Relaxed structures: CaZnBiF

One point defect at a time was put into CaZnBiF: Ca-on-Zn antisite; Bi interstitial; H interstitial. The perfect cell has 32 atoms. Its lattice was held, and the atoms relaxed.

CaZnBiF (P4/nmm), relaxed in PBEsol:
{"group": "P4/nmm", "origin": 2, "cell": {"a": 4.194, "c": 9.25}, "sites": [["Bi", "2c", 0.25, 0.25, 0.8039], ["Ca", "2c", 0.25, 0.25, 0.3751], ["F", "2b", 0.25, 0.75, 0.5], ["Zn", "2a", 0.25, 0.75, 0]]}

A neutral Ca-on-Zn antisite in CaZnBiF (P4/nmm), 32-atom cell, relaxed in r2SCAN:
{"group": "I-4m2", "cell": {"a": 8.451, "c": 18.662}, "sites": [["Bi", "8i", 0, 0.2445, 0.4002], ["Bi", "8i", 0, 0.2666, 0.9008], ["Ca", "2a", 0, 0, 0], ["Ca", "8i", 0, 0.2488, 0.188], ["Ca", "8i", 0, 0.2527, 0.6899], ["F", "2c", 0, 0.5, 0.25], ["F", "2d", 0, 0.5, 0.75], ["F", "4e", 0, 0, 0.2481], ["F", "8h", 0.2485, 0.2515, 0.25], ["Zn", "2b", 0, 0, 0.5], ["Zn", "4f", 0, 0.5, 0.0079], ["Zn", "8g", 0.2428, 0.2428, 0.5]]}

A neutral Ca-on-Zn antisite in CaZnBiF (P4/nmm), 32-atom cell, relaxed in PBEsol:
{"group": "I-4m2", "cell": {"a": 8.389, "c": 18.501}, "sites": [["Bi", "8i", 0, 0.2426, 0.3986], ["Bi", "8i", 0, 0.2681, 0.9006], ["Ca", "2a", 0, 0, 0], ["Ca", "8i", 0, 0.2493, 0.1869], ["Ca", "8i", 0, 0.2522, 0.6902], ["F", "2c", 0, 0.5, 0.25], ["F", "2d", 0, 0.5, 0.75], ["F", "4e", 0, 0, 0.2469], ["F", "8h", 0.2484, 0.2516, 0.25], ["Zn", "2b", 0, 0, 0.5], ["Zn", "4f", 0, 0.5, 0.0097], ["Zn", "8g", 0.2426, 0.2426, 0.5]]}

A neutral Bi interstitial in CaZnBiF (P4/nmm), 32-atom cell, relaxed in r2SCAN:
33
Lattice="0 8.4508 0 -8.4508 0 0 4.2254 4.2254 9.3309" pbc="T T T"
Zn -2.176 6.192 0.248
Zn -4.308 8.324 0.248
Zn -4.141 4.224 0.255
Zn -6.276 6.359 0.255
Bi -1.006 1.042 1.541
Bi -7.443 3.056 1.539
Bi -4.228 2.045 1.987
Bi -0.003 6.272 1.987
Bi -4.223 6.277 2.083
Ca -2.136 4.182 3.647
Ca -6.317 8.363 3.647
Ca -6.228 4.272 4.033
Ca -2.223 8.277 4.035
F -0.056 4.217 4.724
F 0.055 8.33 4.726
F -6.282 10.444 4.724
F -2.169 10.554 4.726
F -4.148 4.196 4.952
F -2.148 6.197 4.954
F 2.147 6.351 4.952
F -4.303 8.352 4.954
Ca 0.001 10.5 5.691
Ca 0 6.274 5.956
Ca -4.226 10.499 5.956
Ca -4.226 6.274 6.326
Bi 1.825 3.874 7.498
Bi -1.82 8.68 7.502
Bi -2.041 4.088 7.605
Bi 2.039 8.459 7.605
Zn 1.536 6.18 8.903
Zn -1.537 6.37 8.899
Zn -4.13 8.962 8.899
Zn -4.32 12.036 8.903

A neutral Bi interstitial in CaZnBiF (P4/nmm), 32-atom cell, relaxed in PBEsol:
33
Lattice="0 8.3889 0 -8.3889 0 0 4.1944 4.1944 9.2504" pbc="T T T"
Zn -4.125 4.215 0.284
Zn -2.179 6.158 0.285
Zn -6.208 6.298 0.284
Zn -4.265 8.244 0.285
Bi -1.014 1.02 1.487
Bi -7.377 3.046 1.489
Bi -4.194 2.035 1.979
Bi 0.001 6.229 1.979
Bi -4.193 6.229 2.138
Ca -2.129 4.163 3.616
Ca -6.259 8.294 3.616
Ca -6.169 4.254 3.994
Ca -2.22 8.202 3.995
F -0.048 4.194 4.656
F 0.049 8.262 4.656
F -6.228 10.374 4.656
F -2.161 10.471 4.656
F -4.116 4.168 4.937
F -2.134 6.15 4.937
F 2.135 6.307 4.937
F -4.273 8.289 4.937
Ca -0.001 10.422 5.571
Ca 0 6.228 5.909
Ca -4.194 10.423 5.909
Ca -4.195 6.228 6.377
Bi 1.777 3.811 7.434
Bi -1.78 8.642 7.434
Bi -1.976 4.009 7.521
Bi 1.975 8.447 7.521
Zn 1.495 6.149 8.787
Zn -1.495 6.305 8.79
Zn -4.117 8.928 8.79
Zn -4.273 11.918 8.787

A neutral H interstitial in CaZnBiF (P4/nmm), 32-atom cell, relaxed in r2SCAN:
33
Lattice="0 8.4508 0 -8.4508 0 0 4.2254 4.2254 9.3309" pbc="T T T"
Zn -4.218 4.144 0.119
Zn -6.349 2.133 0.186
Zn -2.086 2.133 0.186
Zn 0.008 4.116 0.175
Zn 0.008 8.527 0.223
Bi -4.218 6.495 1.669
Bi -4.218 2 1.852
Bi 0.008 6.329 1.892
Bi 0.008 2.118 2.065
Ca -6.255 4.277 3.476
Ca -2.18 4.277 3.476
Ca -6.308 8.478 3.568
Ca -2.127 8.478 3.568
F -4.218 4.343 4.618
F -6.274 2.173 4.735
F -2.161 2.173 4.735
F 0.008 4.343 4.695
F -6.306 6.392 4.661
F -2.129 6.392 4.661
F -4.218 8.499 4.723
F 0.008 8.441 4.758
Ca 0.008 10.648 5.581
Ca -4.218 6.419 5.793
Ca 0.008 6.357 5.873
Ca -4.218 10.668 5.868
Bi -2.283 4.444 7.571
Bi 2.299 4.444 7.571
H 0.008 10.455 7.618
Bi -2.15 8.461 7.673
Bi 2.166 8.461 7.673
Zn 0.008 11.849 8.454
Zn -2.249 10.667 9.29
Zn 2.265 10.667 9.29

A neutral H interstitial in CaZnBiF (P4/nmm), 32-atom cell, relaxed in PBEsol:
33
Lattice="0 8.3889 0 -8.3889 0 0 4.1944 4.1944 9.2504" pbc="T T T"
Zn -6.316 2.136 0.186
Zn -2.058 2.136 0.186
Zn -4.187 4.104 0.171
Zn 0.008 4.079 0.152
Zn 0.008 8.456 0.236
Bi -4.187 6.464 1.662
Bi -4.187 1.912 1.83
Bi 0.008 6.257 1.889
Bi 0.008 2.098 2.068
Ca -6.197 4.227 3.417
Ca -2.176 4.227 3.417
Ca -6.276 8.411 3.544
Ca -2.098 8.411 3.544
F -4.187 4.303 4.559
F 0.008 4.308 4.646
F -6.262 6.338 4.614
F -2.111 6.338 4.614
F -6.231 2.157 4.698
F -2.143 2.157 4.698
F -4.187 8.441 4.686
F 0.008 8.381 4.723
Ca 0.008 10.585 5.558
Ca -4.187 6.378 5.723
Ca 0.008 6.298 5.821
Ca -4.187 10.588 5.825
Bi -2.285 4.436 7.485
Bi 2.301 4.436 7.485
Bi -2.106 8.416 7.594
Bi 2.121 8.416 7.594
H 0.008 10.354 7.601
Zn 0.008 11.799 8.384
Zn -2.239 10.611 9.201
Zn 2.254 10.611 9.201
